Relaxed structures: Ti3CrPt12

In Ti3CrPt12, one Ti atom in 6 (site 2 of 2) was replaced by Zr or Hf. All runs used one cell of 32 atoms, in which the atoms and the lattice relaxed.

Ti3CrPt12 (P4/mmm), spin-polarized, relaxed in PBEsol:
{"group": "P4/mmm", "cell": {"a": 3.892, "c": 15.572}, "sites": [["Cr", "1b", 0, 0, 0.5], ["Pt", "1c", 0.5, 0.5, 0], ["Pt", "1d", 0.5, 0.5, 0.5], ["Pt", "2h", 0.5, 0.5, 0.2494], ["Pt", "4i", 0, 0.5, 0.1246], ["Pt", "4i", 0, 0.5, 0.3734], ["Ti", "1a", 0, 0, 0], ["Ti", "2g", 0, 0, 0.2541]]}

Zr substituting for Ti (site 2 of 2) in Ti3CrPt12 (P4/mmm), 1 in 6, spin-polarized, relaxed in PBEsol:
{"group": "I4mm", "cell": {"a": 5.524, "c": 31.238}, "sites": [["Cr", "2a", 0, 0, 0.2504], ["Cr", "2a", 0, 0, 0.7514], ["Pt", "4b", 0, 0.5, 0.1246], ["Pt", "4b", 0, 0.5, 0.2509], ["Pt", "4b", 0, 0.5, 0.3753], ["Pt", "4b", 0, 0.5, 0.4991], ["Pt", "8c", 0.2474, 0.2474, 0.6881], ["Pt", "8c", 0.2478, 0.2478, 0.5609], ["Pt", "8c", 0.2498, 0.2498, 0.3137], ["Pt", "8c", 0.2498, 0.2498, 0.9373], ["Ti", "2a", 0, 0, 0.3731], ["Ti", "2a", 0, 0, 0.4987], ["Ti", "2a", 0, 0, 0.6275], ["Ti", "2a", 0, 0, 0.8729], ["Ti", "2a", 0, 0, 0.9997], ["Zr", "2a", 0, 0, 0.126]]}

Zr substituting for Ti (site 2 of 2) in Ti3CrPt12 (P4/mmm), 1 in 6, spin-polarized, relaxed in r2SCAN:
{"group": "I4mm", "cell": {"a": 5.559, "c": 31.449}, "sites": [["Cr", "2a", 0, 0, 0.2504], ["Cr", "2a", 0, 0, 0.7515], ["Pt", "4b", 0, 0.5, 0.1241], ["Pt", "4b", 0, 0.5, 0.2509], ["Pt", "4b", 0, 0.5, 0.3758], ["Pt", "4b", 0, 0.5, 0.4991], ["Pt", "8c", 0.2472, 0.2472, 0.6875], ["Pt", "8c", 0.2477, 0.2477, 0.5606], ["Pt", "8c", 0.2497, 0.2497, 0.3145], ["Pt", "8c", 0.2498, 0.2498, 0.9375], ["Ti", "2a", 0, 0, 0.3729], ["Ti", "2a", 0, 0, 0.4985], ["Ti", "2a", 0, 0, 0.628], ["Ti", "2a", 0, 0, 0.8726], ["Ti", "2a", 0, 0, 0.9998], ["Zr", "2a", 0, 0, 0.1261]]}

Hf substituting for Ti (site 2 of 2) in Ti3CrPt12 (P4/mmm), 1 in 6, spin-polarized, relaxed in PBEsol:
{"group": "I4mm", "cell": {"a": 5.522, "c": 31.227}, "sites": [["Cr", "2a", 0, 0, 0.2504], ["Cr", "2a", 0, 0, 0.7512], ["Hf", "2a", 0, 0, 0.126], ["Pt", "4b", 0, 0.5, 0.1247], ["Pt", "4b", 0, 0.5, 0.2508], ["Pt", "4b", 0, 0.5, 0.3753], ["Pt", "4b", 0, 0.5, 0.4993], ["Pt", "8c", 0.2477, 0.2477, 0.688], ["Pt", "8c", 0.2481, 0.2481, 0.5611], ["Pt", "8c", 0.2499, 0.2499, 0.3137], ["Pt", "8c", 0.2499, 0.2499, 0.9373], ["Ti", "2a", 0, 0, 0.3731], ["Ti", "2a", 0, 0, 0.4989], ["Ti", "2a", 0, 0, 0.6275], ["Ti", "2a", 0, 0, 0.8729], ["Ti", "2a", 0, 0, 0.9996]]}

Hf substituting for Ti (site 2 of 2) in Ti3CrPt12 (P4/mmm), 1 in 6, spin-polarized, relaxed in r2SCAN:
{"group": "I4mm", "cell": {"a": 5.556, "c": 31.435}, "sites": [["Cr", "2a", 0, 0, 0.2504], ["Cr", "2a", 0, 0, 0.7513], ["Hf", "2a", 0, 0, 0.126], ["Pt", "4b", 0, 0.5, 0.1241], ["Pt", "4b", 0, 0.5, 0.2508], ["Pt", "4b", 0, 0.5, 0.3758], ["Pt", "4b", 0, 0.5, 0.4993], ["Pt", "8c", 0.2476, 0.2476, 0.6873], ["Pt", "8c", 0.2481, 0.2481, 0.5609], ["Pt", "8c", 0.2498, 0.2498, 0.3144], ["Pt", "8c", 0.2498, 0.2498, 0.9376], ["Ti", "2a", 0, 0, 0.3728], ["Ti", "2a", 0, 0, 0.4988], ["Ti", "2a", 0, 0, 0.628], ["Ti", "2a", 0, 0, 0.8726], ["Ti", "2a", 0, 0, 0.9997]]}
